Crystal record: PtWTe4 (R-3m)

PtWTe4 was derived from PtSe2 (R-3m) by making a 1 + 1 superlattice of Pt and W (0001) planes, then replacing Se by Te.

Method
We optimised the atoms and lattice with plane-wave r2SCAN+rVV10 in VASP, keeping the symmetry. We then ran revTPSS (VASP) on the result. For comparison we relaxed it with rev-vdW-DF2 (VASP).

Computing times, on virtual CPUs of a shared Intel Xeon server
Method | k-points | One run
r2SCAN+rVV10 (VASP) | 12×12×12 | 4.5 min on 4 CPUs
rev-vdW-DF2 (VASP) | 12×12×12 | 3.1 min on 2 CPUs
revTPSS (VASP) | 12×12×12 | 11 min on 2 CPUs
OFR2 (VASP) | 12×12×12 | 4.3 min on 2 CPUs
HSE06 (VASP) | 10×10×10 | 66 min on 16 CPUs
One run is the wall time to compute the 6-atom cell from scratch, at fixed geometry with those k-points, plus any analysis of its bands, orbitals and charges, which differs between methods. HSE06 (VASP) takes its exact exchange from every second k-point along each axis.

A machine-learned potential finds that this structure, once disturbed, distorts and gains at least 96 meV per atom. The density of states is a broadened average over interpolated bands, and can be 20% or more from the value at the Fermi level itself.

Properties
Property | Method and value
Formation energy (eV/atom) | r2SCAN+rVV10 gives −0.079, rev-vdW-DF2 gives −0.029
Volume per atom (Å³) | r2SCAN+rVV10 gives 27.18, rev-vdW-DF2 gives 26.42
Density of states at E_F (states/eV per atom) | r2SCAN+rVV10 gives 0.34, rev-vdW-DF2 gives 0.47, revTPSS gives 0.41

It has no band gap in r2SCAN+rVV10, and the states at the Fermi level are mainly W d and Te p.

Structure
data_PtWTe4
_symmetry_space_group_name_H-M 'R-3m'
_symmetry_Int_Tables_number 166
_cell_length_a 3.79
_cell_length_b 3.79
_cell_length_c 39.324
_cell_angle_alpha 90
_cell_angle_beta 90
_cell_angle_gamma 120
loop_
_atom_site_label
_atom_site_fract_x
_atom_site_fract_y
_atom_site_fract_z
Te1 0 0 0.1283
Te2 0 0 0.3765
W1 0 0 0
Pt1 0 0 0.5